Relaxed structures: Ag2CoAl

In Ag2CoAl, every Al atom was replaced by Sb or Pb. Each began in the structure of Ag2CoAl, and the atoms and the lattice relaxed within its symmetry.

Ag2CoSb (Fm-3m), held on the lattice of Ag2CoAl, spin-polarized, relaxed in PBE (VASP):
{"group": "Fm-3m", "cell": {"a": 6.238}, "sites": [["Ag", "8c", 0.25, 0.25, 0.25], ["Co", "4b", 0, 0, 0.5], ["Sb", "4a", 0, 0, 0]]}
